Crystal record: Na4H4Cl5F3 (Cm)

Na4H4Cl5F3 was built from NaHF2 (Pnnm) by replacing 62.5% of the F by Cl in an ordered pattern.

We optimised the atoms and lattice with plane-wave HSE06 in VASP, keeping the symmetry. For comparison we relaxed it with r2SCAN (VASP) and the machine-learned potential PET-MAD-S 1.6+D3(BJ).

Computing times, on virtual CPUs of a shared Intel Xeon server
Method | k-points | One run
HSE06 (VASP) | 3×3×3 | not given
r2SCAN (VASP) | 5×5×5 | not given
r2SCAN+D3(BJ) (GPAW) | 5×5×5 | 14 min on 8 CPUs
DD-r2SCANH (VASP) | 3×3×3 | not given
PET-MAD-S 1.6+D3(BJ) | n/a | under 1 s on 1 CPU
One run is the wall time to compute the 16-atom cell from scratch, at fixed geometry with those k-points, plus any analysis of its bands, orbitals and charges, which differs between methods. One run of DD-r2SCANH (VASP) leaves out the run for its permittivity. Semilocal runs correct the energies, forces and stresses of HSE06 (VASP) for a coarse k-mesh, and a single run's time leaves them out.

The HSE06 k-mesh is coarse, which can put its gap about 0.05 eV off.

The crystal is monoclinic (Cm). Its primitive cell in fractional coordinates:
a, b, c = 6.741, 6.741, 7.854 Å; α, β, γ = 71.18°, 73.22°, 106.72°
H 0.2125 0.2659 0.5296
H 0.7045 0.7578 0.5296
H 0.5158 0.9432 0.041
H 0.9968 0.5133 0.9899
F 0.1001 0.3051 0.6111
F 0.5838 0.7888 0.6111
F 0.5497 0.8233 0.127
Cl 0.9163 0.7092 0.3703
Cl 0.4205 0.2134 0.3703
Cl 0.4676 0.1555 0.8769
Cl 0.9662 0.7033 0.8304
Cl 0.0367 0.3336 0.1297
Na 0.9975 0.9991 0.997
Na 0.5038 0.5055 0.997
Na 0.7477 0.2376 0.5147
Na 0.2805 0.7454 0.4742

Property | HSE06 | r2SCAN | PET-MAD-S 1.6+D3(BJ)
Band gap (eV) | 6.29 | 5.61 | n/a
Formation energy (eV/atom) | −1.626 | −1.712 | −1.750
Volume per atom (Å³) | 18.34 | 17.14 | 16.90
Bulk modulus (GPa) | n/a | n/a | 19

In HSE06 the gap is direct in this ordered cell; the valence edge is mainly Cl p; the conduction edge is mainly Na s and Cl s. The hybrid DD-r2SCANH in the program VASP disagrees on the band gap, giving 8.83 eV.

At 0 K, PET-MAD-S 1.6+D3(BJ) finds no imaginary vibration in a supercell of 64 atoms. Its HSE06 energy of mixing from NaHF2 and NaHCl2 in the Pnnm structure is +14 meV/atom.